Relaxed structures: Ga3AlAs4

The Al and Ga atoms of Ga3AlAs4 were arranged in different patterns on the sites that they share. All patterns used one cell of 16 atoms with 8 of these sites, and the atoms and the lattice relaxed.

Ga3AlAs4 (Fmm2), relaxed in PBEsol (GPAW):
{"group": "Fmm2", "cell": {"a": 8.047, "b": 8.053, "c": 11.364}, "sites": [["Al", "4a", 0, 0, 0.4996], ["As", "8c", 0, 0.2496, 0.6242], ["As", "8d", 0.2496, 0, 0.3749], ["Ga", "4a", 0, 0, 0.9995], ["Ga", "8b", 0.25, 0.25, 0.2496]]}

Ga3AlAs4 (Pc), relaxed in PBEsol (GPAW):
{"group": "Pc", "cell": {"a": 6.962, "b": 8.053, "c": 6.963, "beta": 109.4}, "sites": [["Al", "2a", 0.9999, 0.3751, 0.0008], ["As", "2a", 0.1239, 0.3754, 0.3751], ["As", "2a", 0.1241, 0.1255, 0.8755], ["As", "2a", 0.6246, 0.1251, 0.3753], ["As", "2a", 0.6254, 0.375, 0.8757], ["Ga", "2a", 0.4993, 0.375, 0.5005], ["Ga", "2a", 0.4993, 0.1249, 0.0001], ["Ga", "2a", 0.9999, 0.1248, 0.5004]]}
